Relaxed structures: ReSSe

In ReSSe, every Re atom was replaced by Mo or W. Each began in the structure of ReSSe, and the atoms and the lattice relaxed within its symmetry.

WSSe (P-6m2), held on the lattice of ReSSe, relaxed in PBE+D3(BJ) (GPAW):
{"group": "P-6m2", "cell": {"a": 3.151, "c": 12.368}, "sites": [["S", "2g", 0, 0, 0.1273], ["Se", "2h", "1/3", "2/3", 0.36], ["W", "1b", 0, 0, 0.5], ["W", "1c", "1/3", "2/3", 0]]}
